Relaxed structures: SrAl2Si2

In SrAl2Si2, one Al atom in 12 was replaced by Zn, Ga or Sn. All runs used one cell of 30 atoms, in which the atoms and the lattice relaxed.

SrAl2Si2 (P-3m1), relaxed in r2SCAN (VASP):
{"group": "P-3m1", "cell": {"a": 4.189, "c": 7.437}, "sites": [["Al", "2d", "1/3", "2/3", 0.3755], ["Si", "2d", "1/3", "2/3", 0.7221], ["Sr", "1a", 0, 0, 0]]}

Zn substituting for Al in SrAl2Si2 (P-3m1), 1 in 12, relaxed in r2SCAN (VASP):
{"group": "P31m", "cell": {"a": 7.238, "c": 14.922}, "sites": [["Al", "1a", 0, 0, 0.6883], ["Al", "2b", "1/3", "2/3", 0.1875], ["Al", "2b", "1/3", "2/3", 0.6888], ["Al", "3c", 0, 0.6663, 0.8124], ["Al", "3c", 0, 0.6706, 0.3097], ["Si", "1a", 0, 0, 0.3635], ["Si", "1a", 0, 0, 0.8611], ["Si", "2b", "1/3", "2/3", 0.3602], ["Si", "2b", "1/3", "2/3", 0.8618], ["Si", "3c", 0, 0.6664, 0.6393], ["Si", "3c", 0, 0.6666, 0.139], ["Sr", "3c", 0, 0.3317, 0.002], ["Sr", "3c", 0, 0.3329, 0.4992], ["Zn", "1a", 0, 0, 0.1856]]}

Ga substituting for Al in SrAl2Si2 (P-3m1), 1 in 12, relaxed in r2SCAN (VASP):
{"group": "P31m", "cell": {"a": 7.252, "c": 14.874}, "sites": [["Al", "1a", 0, 0, 0.6878], ["Al", "2b", "1/3", "2/3", 0.1888], ["Al", "2b", "1/3", "2/3", 0.6878], ["Al", "3c", 0, 0.6661, 0.313], ["Al", "3c", 0, 0.6666, 0.8121], ["Ga", "1a", 0, 0, 0.183], ["Si", "1a", 0, 0, 0.3595], ["Si", "1a", 0, 0, 0.8613], ["Si", "2b", "1/3", "2/3", 0.3618], ["Si", "2b", "1/3", "2/3", 0.8611], ["Si", "3c", 0, 0.6661, 0.1392], ["Si", "3c", 0, 0.6665, 0.6389], ["Sr", "3c", 0, 0.3322, 0.4998], ["Sr", "3c", 0, 0.3333, 0]]}

Ga substituting for Al in SrAl2Si2 (P-3m1), 1 in 12, relaxed in PBE (VASP):
{"group": "P31m", "cell": {"a": 7.29, "c": 14.856}, "sites": [["Al", "1a", 0, 0, 0.6868], ["Al", "2b", "1/3", "2/3", 0.1881], ["Al", "2b", "1/3", "2/3", 0.6869], ["Al", "3c", 0, 0.6659, 0.3139], ["Al", "3c", 0, 0.6666, 0.813], ["Ga", "1a", 0, 0, 0.1821], ["Si", "1a", 0, 0, 0.3603], ["Si", "1a", 0, 0, 0.862], ["Si", "2b", "1/3", "2/3", 0.3627], ["Si", "2b", "1/3", "2/3", 0.8619], ["Si", "3c", 0, 0.6651, 0.1385], ["Si", "3c", 0, 0.6665, 0.6381], ["Sr", "3c", 0, 0.3322, 0.4998], ["Sr", "3c", 0, 0.3333, 0]]}

Sn substituting for Al in SrAl2Si2 (P-3m1), 1 in 12, relaxed in r2SCAN (VASP):
{"group": "P31m", "cell": {"a": 7.314, "c": 14.82}, "sites": [["Al", "1a", 0, 0, 0.6864], ["Al", "2b", "1/3", "2/3", 0.192], ["Al", "2b", "1/3", "2/3", 0.6865], ["Al", "3c", 0, 0.6593, 0.3157], ["Al", "3c", 0, 0.6664, 0.812], ["Si", "1a", 0, 0, 0.3598], ["Si", "1a", 0, 0, 0.8603], ["Si", "2b", "1/3", "2/3", 0.3638], ["Si", "2b", "1/3", "2/3", 0.8599], ["Si", "3c", 0, 0.6485, 0.1389], ["Si", "3c", 0, 0.6668, 0.6387], ["Sn", "1a", 0, 0, 0.1801], ["Sr", "3c", 0, 0.3321, 0.9967], ["Sr", "3c", 0, 0.3326, 0.501]]}

Sn substituting for Al in SrAl2Si2 (P-3m1), 1 in 12, relaxed in PBE (VASP):
{"group": "P31m", "cell": {"a": 7.351, "c": 14.814}, "sites": [["Al", "1a", 0, 0, 0.6855], ["Al", "2b", "1/3", "2/3", 0.1916], ["Al", "2b", "1/3", "2/3", 0.6855], ["Al", "3c", 0, 0.6595, 0.3166], ["Al", "3c", 0, 0.6664, 0.8127], ["Si", "1a", 0, 0, 0.3607], ["Si", "1a", 0, 0, 0.8609], ["Si", "2b", "1/3", "2/3", 0.3649], ["Si", "2b", "1/3", "2/3", 0.8604], ["Si", "3c", 0, 0.6477, 0.1381], ["Si", "3c", 0, 0.6668, 0.638], ["Sn", "1a", 0, 0, 0.1793], ["Sr", "3c", 0, 0.3321, 0.9964], ["Sr", "3c", 0, 0.3326, 0.5011]]}
